Relaxed structures: HfZrVTe6

In HfZrVTe6, a fraction x of the Te atoms was replaced by Se. Every composition used one cell of 9 atoms with 6 of these sites, and the atoms and the lattice relaxed.

HfZrVTe6 (R3), spin-polarized, relaxed in r2SCAN+D3(BJ):
{"group": "R3", "cell": {"a": 6.703, "c": 20.054}, "sites": [["Hf", "3a", 0, 0, 0.3336], ["Te", "9b", 0.0113, 0.6686, 0.4205], ["Te", "9b", 0.0118, 0.3419, 0.2461], ["V", "3a", 0, 0, 0.6666], ["Zr", "3a", 0, 0, 0.9998]]}

HfZrVTe4Se2 (P1), spin-polarized, relaxed in rVV10:
9
Lattice="3.3187 1.941 6.5543 -3.3738 1.909 6.592 -0.0552 -3.8259 6.5659" pbc="T T T"
V -0.039 0.006 6.571
Se -1.068 1.847 8.123
Te 2.136 0.029 8.341
Te -1.175 -1.81 8.364
Te 1.024 -1.988 11.343
Te 1.111 1.904 11.357
Se -2.348 0.095 11.609
Hf -0.159 -0.043 13.12
Zr -3.352 -1.861 13.179

HfZrVTe2Se4 (P1), spin-polarized, relaxed in rVV10:
9
Lattice="3.1881 1.9508 6.3722 -3.3764 1.9561 6.4673 -0.0898 -3.6709 6.3499" pbc="T T T"
Zr -0.098 -3.582 6.365
V -0.092 0.072 6.397
Se -1.169 -1.705 7.957
Se -1.138 1.842 7.992
Te 2.053 0.028 8.18
Te 0.952 2.06 10.986
Se 0.865 -1.792 11.184
Se -2.396 0.287 11.269
Hf -0.179 0.061 12.778

HfZrVTeSe5 (P1), spin-polarized, relaxed in rVV10:
9
Lattice="3.2069 1.8662 6.2708 -3.2689 1.869 6.3017 -0.0286 -3.7136 6.2798" pbc="T T T"
V -0.057 0.004 6.261
Se -1.091 -1.782 7.848
Se -1.065 1.808 7.851
Te 2.038 -0.008 8.077
Se 0.967 -1.946 10.961
Se -2.24 0.134 10.985
Se 1.077 1.868 10.972
Zr -3.265 -1.803 12.526
Hf -0.023 -0.032 12.51

HfZrVSe6 (R3), spin-polarized, relaxed in r2SCAN+D3(BJ):
{"group": "R3", "cell": {"a": 6.346, "c": 18.328}, "sites": [["Hf", "3a", 0, 0, 0.3336], ["Se", "9b", 0.0138, 0.6689, 0.4181], ["Se", "9b", 0.0145, 0.3443, 0.2486], ["V", "3a", 0, 0, 0.6667], ["Zr", "3a", 0, 0, 0.9997]]}
